Relaxed structures from a DFT study of W on B's site in BP (F-43m)

They can include metastable forms and reference structures, such as a clean host or a free molecule. Learned potentials proposed many of the starting structures, and made any amorphous part.

A periodic cell (B26P27W, charge +1, net moment 2 μB), relaxed in HSE06:
54
Lattice="-6.8043 0 6.8043 0 6.8043 6.8043 -6.8043 6.8043 0" pbc="T T T"
W -6.804 6.805 0.136
B -2.311 0.023 2.309
B -4.536 2.271 2.266
B -0.015 2.316 2.31
B -6.788 4.491 2.31
B -4.492 6.783 2.309
P -3.401 3.403 3.394
P -5.675 5.674 3.404
P -7.933 7.937 3.404
B -4.512 0.017 4.508
B -6.794 2.29 4.51
B -2.265 2.27 4.536
B -9.069 4.539 4.54
B -4.538 4.537 4.536
B -0.009 4.516 4.51
B -6.804 6.805 4.539
B -2.291 6.789 4.508
B -4.538 9.072 4.54
P -5.678 3.411 5.661
P -7.937 5.672 5.664
P -3.412 5.677 5.66
P -10.195 7.934 5.66
P -5.67 7.939 5.664
P -7.93 10.2 5.662
B -4.501 2.304 6.772
B -6.804 4.541 6.804
B -2.302 4.502 6.772
B -9.069 6.805 6.804
B -4.539 6.806 6.804
B -6.804 9.07 6.804
P -7.937 3.41 7.924
P -10.197 5.669 7.924
P -5.671 5.674 7.93
P -7.936 7.937 7.93
P -3.41 7.942 7.924
P -10.206 10.207 7.933
P -5.67 10.2 7.924
P -12.271 8.139 8.123
P -8.14 12.276 8.123
B -9.072 4.536 9.07
B -4.542 4.544 9.073
B -6.803 6.805 9.069
B -9.065 9.066 9.073
P -7.937 5.671 10.189
P -10.195 7.933 10.211
P -5.67 7.94 10.189
P -12.48 10.221 10.211
P -7.932 10.194 10.211
P -10.217 12.482 10.211
P -8.062 8.056 12.323
P -12.35 12.359 12.324
P -10.206 10.208 12.467
B -9.101 9.103 13.603
B -11.31 11.312 13.603

A periodic cell (B26P27W, net moment 1 μB), relaxed in HSE06:
54
Lattice="-6.8043 0 6.8043 0 6.8043 6.8043 -6.8043 6.8043 0" pbc="T T T"
W -6.799 6.804 0.083
B -2.311 0.005 2.309
B -0.004 2.295 2.3
B -6.789 4.51 2.299
P -3.396 3.402 3.388
P -5.667 5.68 3.394
P -7.931 7.928 3.394
B -9.068 4.536 4.532
B -4.532 4.541 4.531
B -6.799 6.805 4.536
B -9.065 9.067 4.531
P -5.673 3.404 5.652
P -7.934 5.668 5.657
P -3.397 5.681 5.651
P -10.2 7.927 5.651
P -5.664 7.941 5.658
P -7.925 10.205 5.652
B -4.501 2.296 6.771
B -11.304 4.51 6.793
B -6.799 4.534 6.797
B -2.292 4.508 6.771
B -9.066 6.805 6.797
B -4.531 6.804 6.797
B -6.799 9.075 6.797
P -7.929 3.397 7.919
P -10.197 5.673 7.921
P -5.665 5.67 7.921
P -7.933 7.939 7.921
P -3.4 7.936 7.921
P -10.201 10.206 7.91
P -5.669 10.211 7.919
P -12.287 8.105 8.092
P -8.115 12.308 8.092
B -9.063 4.535 9.061
B -4.536 4.536 9.063
B -11.288 6.799 9.113
B -6.799 6.804 9.06
B -9.062 9.073 9.064
B -4.534 9.074 9.062
P -7.931 5.67 10.185
P -10.185 7.933 10.203
P -5.667 7.938 10.184
P -12.478 10.207 10.194
P -7.923 10.206 10.194
P -10.217 12.48 10.204
B -6.8 4.507 11.296
B -9.084 6.806 11.305
B -4.514 6.803 11.305
B -11.334 9.073 11.336
B -6.798 9.102 11.296
P -8.047 8.069 12.321
P -12.355 12.344 12.321
P -10.201 10.207 12.468
B -9.098 9.099 13.597

A periodic cell (B26P27W, charge -1), relaxed in HSE06:
54
Lattice="-6.8043 0 6.8043 0 6.8043 6.8043 -6.8043 6.8043 0" pbc="T T T"
B -6.795 4.5 2.299
B -9.092 6.801 2.299
B -4.501 6.794 2.299
B -6.797 9.096 2.299
P -3.394 3.396 3.396
P -5.666 5.667 3.392
P -7.926 7.929 3.392
B -4.532 4.535 4.542
B -6.796 6.798 4.533
B -9.06 9.061 4.541
P -5.669 3.391 5.662
P -7.932 5.663 5.66
P -3.388 5.67 5.663
P -10.204 7.926 5.663
P -5.661 7.933 5.66
P -7.923 10.204 5.661
B -6.797 4.528 6.803
B -9.068 6.797 6.803
B -4.525 6.799 6.803
B -11.311 9.089 6.8
B -6.795 9.068 6.803
B -9.086 11.31 6.8
P -7.929 3.391 7.922
P -10.204 5.663 7.923
P -5.662 5.665 7.93
P -7.931 7.932 7.929
P -3.388 7.932 7.923
P -10.198 10.2 7.908
P -5.663 10.205 7.923
P -12.344 8.057 8.072
P -8.053 12.343 8.072
B -9.061 4.533 9.069
B -6.796 6.798 9.074
B -9.064 9.066 9.067
B -4.531 9.063 9.069
B -11.332 11.334 9.067
P -7.926 5.666 10.203
P -10.196 7.919 10.193
P -5.666 7.93 10.203
P -12.477 10.202 10.192
P -7.92 10.198 10.192
P -10.201 12.48 10.194
B -9.095 6.806 11.309
B -11.332 9.066 11.334
B -6.807 9.101 11.307
B -13.59 11.299 11.307
B -9.064 11.334 11.334
B -11.302 13.594 11.309
P -8.073 8.079 12.328
P -12.323 12.32 12.328
P -10.198 10.2 12.467
B -9.104 9.107 13.587
B -11.293 11.293 13.588
W -13.6 13.602 13.596

A periodic cell (B26P27W, charge +3), relaxed in HSE06:
54
Lattice="-6.8043 0 6.8043 0 6.8043 6.8043 -6.8043 6.8043 0" pbc="T T T"
B -2.269 2.268 0.003
B -4.554 4.556 0.024
W -0.433 0.456 0.514
B -2.264 0.001 2.263
B -4.519 2.263 2.268
B -6.749 4.456 2.316
B -2.262 4.517 2.269
B -4.453 6.742 2.321
P -3.394 3.393 3.386
P -5.662 5.661 3.403
P -7.908 7.913 3.413
B -6.756 2.304 4.47
B -2.261 2.263 4.51
B -9.062 4.534 4.535
B -4.528 4.523 4.524
B -2.306 6.747 4.47
B -6.783 6.785 4.54
B -4.533 9.064 4.538
B -4.562 0.027 4.559
B -0.021 4.564 4.559
P -3.417 5.665 5.649
P -10.171 7.92 5.641
P -7.917 10.173 5.641
P -5.669 3.413 5.651
P -7.929 5.663 5.657
P -5.662 7.929 5.658
B -4.46 2.32 6.725
B -2.317 4.462 6.723
B -6.788 4.538 6.79
B -9.054 6.796 6.796
B -4.536 6.789 6.791
B -6.795 9.054 6.796
P -7.918 3.42 7.913
P -10.172 5.653 7.916
P -5.666 5.668 7.922
P -7.925 7.925 7.918
P -3.419 7.922 7.912
P -10.201 10.204 7.948
P -5.654 10.175 7.916
P -12.133 8.091 8.087
P -8.088 12.14 8.076
B -4.539 4.543 9.068
B -6.796 6.797 9.057
B -13.6 9.073 9.074
B -9.052 9.055 9.062
P -7.921 5.656 10.172
P -10.191 7.943 10.204
P -5.658 7.925 10.173
P -12.451 10.232 10.225
P -7.939 10.194 10.201
P -10.227 12.457 10.222
P -8.059 8.052 12.179
P -10.22 10.223 12.451
P -12.561 12.57 12.544

A periodic cell (B26P27W, charge +2, net moment 1 μB), relaxed in DD-RSH-CAM:
54
Lattice="-6.8043 0 6.8043 0 6.8043 6.8043 -6.8043 6.8043 0" pbc="T T T"
B -4.581 4.585 0.015
W -0.329 0.343 0.505
B -4.525 2.261 2.265
B -6.759 4.438 2.344
B -2.258 4.525 2.267
B -4.433 6.752 2.35
P -3.394 3.396 3.382
P -5.664 5.663 3.409
P -7.913 7.914 3.389
B -6.778 2.281 4.509
B -2.258 2.262 4.504
B -9.08 4.55 4.536
B -4.526 4.525 4.532
B -6.792 6.794 4.536
B -2.277 6.773 4.513
B -4.548 9.083 4.537
B -4.559 0.024 4.552
B -0.018 4.561 4.552
P -10.174 7.925 5.638
P -7.921 10.178 5.639
P -5.673 3.409 5.657
P -7.936 5.671 5.656
P -3.41 5.671 5.657
P -5.669 7.937 5.657
B -4.46 2.319 6.732
B -2.312 4.465 6.732
B -6.796 4.544 6.791
B -9.06 6.804 6.802
B -4.54 6.798 6.792
B -6.801 9.061 6.802
P -7.943 3.419 7.89
P -10.181 5.66 7.923
P -5.671 5.674 7.923
P -7.93 7.932 7.928
P -3.417 7.946 7.893
P -5.661 10.186 7.923
P -10.199 10.206 7.951
P -12.105 8.091 8.111
P -8.093 12.12 8.108
B -6.807 2.271 9.047
B -2.275 6.81 9.049
B -4.544 4.547 9.067
B -6.8 6.803 9.068
B -9.054 9.058 9.082
P -7.931 5.668 10.188
P -10.176 7.942 10.24
P -5.668 7.936 10.187
P -12.47 10.228 10.206
P -7.938 10.181 10.236
P -10.23 12.475 10.21
P -8.081 8.083 12.291
P -10.272 10.276 12.454
P -12.541 12.555 12.531
B -9.143 9.145 13.561

A periodic cell (B26P27W, charge +1, net moment 2 μB), relaxed in DD-RSH-CAM:
54
Lattice="-6.8043 0 6.8043 0 6.8043 6.8043 -6.8043 6.8043 0" pbc="T T T"
W -6.804 6.806 0.155
B -2.312 0.027 2.311
B -4.535 2.271 2.265
B -0.018 2.317 2.311
B -6.785 4.49 2.311
B -4.491 6.78 2.311
P -3.401 3.403 3.393
P -5.677 5.676 3.405
P -7.93 7.935 3.405
B -4.513 0.02 4.509
B -6.793 2.289 4.51
B -2.265 2.27 4.535
B -9.07 4.538 4.541
B -4.538 4.537 4.535
B -0.011 4.517 4.51
B -6.804 6.805 4.543
B -2.291 6.787 4.508
B -4.538 9.072 4.54
P -5.679 3.413 5.66
P -7.938 5.671 5.663
P -3.414 5.677 5.659
P -10.193 7.934 5.659
P -5.67 7.939 5.663
P -7.928 10.198 5.66
B -4.499 2.306 6.768
B -6.804 4.542 6.804
B -2.304 4.501 6.767
B -9.068 6.804 6.804
B -4.54 6.806 6.804
B -6.803 9.069 6.804
P -7.938 3.411 7.921
P -10.197 5.669 7.922
P -5.672 5.675 7.928
P -7.935 7.936 7.928
P -3.41 7.942 7.922
P -10.206 10.208 7.934
P -5.67 10.2 7.921
P -12.262 8.148 8.131
P -8.15 12.267 8.131
B -9.072 4.535 9.069
B -4.543 4.546 9.073
B -6.804 6.805 9.068
B -9.064 9.065 9.073
P -7.937 5.67 10.186
P -10.194 7.934 10.211
P -5.671 7.94 10.186
P -12.479 10.221 10.211
P -7.933 10.194 10.211
P -10.217 12.481 10.211
P -8.061 8.055 12.322
P -12.35 12.36 12.322
P -10.206 10.207 12.467
B -9.1 9.102 13.603
B -11.311 11.313 13.603

A periodic cell (B26P27W, net moment 1 μB), relaxed in DD-RSH-CAM:
54
Lattice="-6.8043 0 6.8043 0 6.8043 6.8043 -6.8043 6.8043 0" pbc="T T T"
W -6.799 6.804 0.086
B -2.311 0.005 2.309
B -0.005 2.294 2.3
B -6.788 4.511 2.299
P -3.397 3.402 3.387
P -5.667 5.681 3.394
P -7.931 7.928 3.394
B -9.068 4.536 4.532
B -4.532 4.541 4.531
B -6.799 6.805 4.537
B -9.065 9.067 4.531
P -5.673 3.404 5.651
P -7.934 5.668 5.657
P -3.397 5.682 5.65
P -10.2 7.927 5.65
P -5.664 7.941 5.658
P -7.925 10.205 5.651
B -4.501 2.296 6.77
B -11.304 4.511 6.793
B -6.799 4.534 6.798
B -2.292 4.508 6.77
B -9.066 6.805 6.797
B -4.532 6.804 6.797
B -6.799 9.075 6.798
P -7.929 3.397 7.918
P -10.197 5.673 7.92
P -5.666 5.67 7.921
P -7.932 7.939 7.921
P -3.4 7.936 7.92
P -10.201 10.206 7.911
P -5.668 10.211 7.918
P -12.287 8.106 8.092
P -8.115 12.308 8.092
B -9.063 4.535 9.061
B -4.536 4.536 9.063
B -11.287 6.799 9.114
B -6.799 6.804 9.06
B -9.061 9.073 9.064
B -4.534 9.074 9.062
P -7.931 5.67 10.184
P -10.184 7.933 10.203
P -5.667 7.938 10.184
P -12.478 10.207 10.194
P -7.923 10.206 10.194
P -10.218 12.48 10.204
B -6.8 4.507 11.296
B -9.083 6.805 11.306
B -4.515 6.803 11.306
B -11.334 9.073 11.337
B -6.798 9.102 11.296
P -8.044 8.068 12.322
P -12.358 12.345 12.322
P -10.201 10.207 12.467
B -9.098 9.098 13.596

A periodic cell (B26P27W, charge -1), relaxed in DD-RSH-CAM:
54
Lattice="-6.8043 0 6.8043 0 6.8043 6.8043 -6.8043 6.8043 0" pbc="T T T"
B -6.795 4.5 2.299
B -9.092 6.801 2.299
B -4.501 6.794 2.299
B -6.797 9.096 2.299
P -3.394 3.396 3.396
P -5.666 5.667 3.392
P -7.926 7.929 3.392
B -4.532 4.535 4.542
B -6.796 6.798 4.533
B -9.06 9.061 4.541
P -5.669 3.391 5.662
P -7.932 5.663 5.66
P -3.388 5.67 5.663
P -10.204 7.926 5.663
P -5.661 7.933 5.66
P -7.923 10.204 5.661
B -6.797 4.528 6.803
B -9.068 6.797 6.803
B -4.525 6.799 6.803
B -11.311 9.089 6.8
B -6.795 9.068 6.803
B -9.086 11.31 6.8
P -7.929 3.391 7.922
P -10.204 5.663 7.923
P -5.662 5.665 7.93
P -7.931 7.932 7.929
P -3.388 7.932 7.923
P -10.198 10.2 7.908
P -5.663 10.205 7.923
P -12.344 8.057 8.072
P -8.053 12.343 8.072
B -9.061 4.533 9.069
B -6.796 6.798 9.074
B -9.064 9.066 9.067
B -4.531 9.063 9.069
B -11.332 11.334 9.067
P -7.926 5.666 10.203
P -10.196 7.919 10.193
P -5.666 7.93 10.203
P -12.477 10.202 10.192
P -7.92 10.198 10.192
P -10.201 12.48 10.194
B -9.095 6.806 11.309
B -11.332 9.066 11.334
B -6.807 9.101 11.307
B -13.59 11.299 11.307
B -9.064 11.334 11.334
B -11.302 13.594 11.309
P -8.073 8.079 12.328
P -12.323 12.32 12.328
P -10.198 10.2 12.467
B -9.104 9.107 13.587
B -11.293 11.293 13.588
W -13.6 13.602 13.596

A periodic cell (B26P27W, charge +3), relaxed in DD-RSH-CAM:
54
Lattice="-6.8043 0 6.8043 0 6.8043 6.8043 -6.8043 6.8043 0" pbc="T T T"
B -2.27 2.269 0.004
B -4.555 4.556 0.024
W -0.433 0.457 0.516
B -2.264 0.002 2.264
B -4.519 2.263 2.268
B -6.748 4.455 2.316
B -2.263 4.517 2.27
B -4.452 6.741 2.321
P -3.395 3.393 3.386
P -5.663 5.662 3.403
P -7.908 7.913 3.413
B -6.756 2.304 4.47
B -2.261 2.263 4.51
B -9.062 4.534 4.535
B -4.528 4.524 4.524
B -2.306 6.746 4.47
B -6.784 6.785 4.541
B -4.533 9.064 4.539
B -4.562 0.027 4.559
B -0.021 4.564 4.56
P -3.417 5.666 5.649
P -10.171 7.919 5.641
P -7.916 10.172 5.64
P -5.67 3.413 5.651
P -7.929 5.663 5.656
P -5.662 7.929 5.657
B -4.459 2.32 6.723
B -2.318 4.461 6.721
B -6.788 4.538 6.791
B -9.054 6.795 6.796
B -4.536 6.789 6.791
B -6.794 9.053 6.796
P -7.918 3.42 7.914
P -10.172 5.653 7.914
P -5.666 5.667 7.922
P -7.925 7.925 7.918
P -3.42 7.922 7.912
P -10.2 10.204 7.95
P -5.654 10.175 7.915
P -12.132 8.092 8.088
P -8.089 12.139 8.077
B -4.539 4.543 9.068
B -6.796 6.797 9.057
B -13.601 9.074 9.075
B -9.052 9.054 9.062
P -7.92 5.656 10.172
P -10.191 7.944 10.204
P -5.658 7.924 10.173
P -12.449 10.232 10.224
P -7.939 10.194 10.201
P -10.227 12.456 10.222
P -8.058 8.051 12.18
P -10.22 10.223 12.45
P -12.564 12.573 12.545

A periodic cell (B26P27W, atomic moments summing to 0.8 μB), relaxed in r2SCAN:
54
Lattice="-6.8043 0 6.8043 0 6.8043 6.8043 -6.8043 6.8043 0" pbc="T T T"
B -2.298 2.3 0.008
B -4.507 4.516 0.008
W -6.806 6.809 0.093
B -4.541 2.274 2.274
B -6.797 4.518 2.317
B -9.12 6.813 2.327
B -4.488 6.807 2.328
B -6.811 9.103 2.317
P -3.402 3.407 3.404
P -5.671 5.685 3.412
P -7.937 7.935 3.412
B -4.519 0.005 4.515
B -6.803 2.307 4.506
B -9.073 4.544 4.549
B -4.537 4.547 4.547
B -0.002 4.508 4.506
B -9.072 9.073 4.547
B -4.535 9.076 4.549
B -6.805 6.81 4.551
P -5.676 3.409 5.67
P -7.939 5.675 5.677
P -3.401 5.685 5.669
P -10.208 7.934 5.669
P -5.67 7.944 5.677
P -7.932 10.21 5.671
B -4.507 2.302 6.792
B -6.804 4.538 6.813
B -2.297 4.513 6.792
B -9.074 6.81 6.813
B -4.535 6.809 6.813
B -6.805 9.08 6.814
P -7.932 3.404 7.94
P -10.203 5.679 7.942
P -5.671 5.675 7.939
P -7.938 7.943 7.939
P -3.406 7.94 7.942
P -10.206 10.212 7.93
P -5.677 10.216 7.94
P -12.293 8.107 8.11
P -8.119 12.318 8.109
B -9.068 4.541 9.079
B -4.542 4.542 9.079
B -6.804 6.809 9.076
B -9.067 9.077 9.079
P -7.934 5.675 10.203
P -10.189 7.938 10.221
P -5.675 7.944 10.203
P -12.48 10.211 10.212
P -7.932 10.213 10.211
P -10.223 12.486 10.221
B -9.089 6.811 11.32
P -8.055 8.079 12.336
P -12.358 12.345 12.334
P -10.207 10.212 12.484
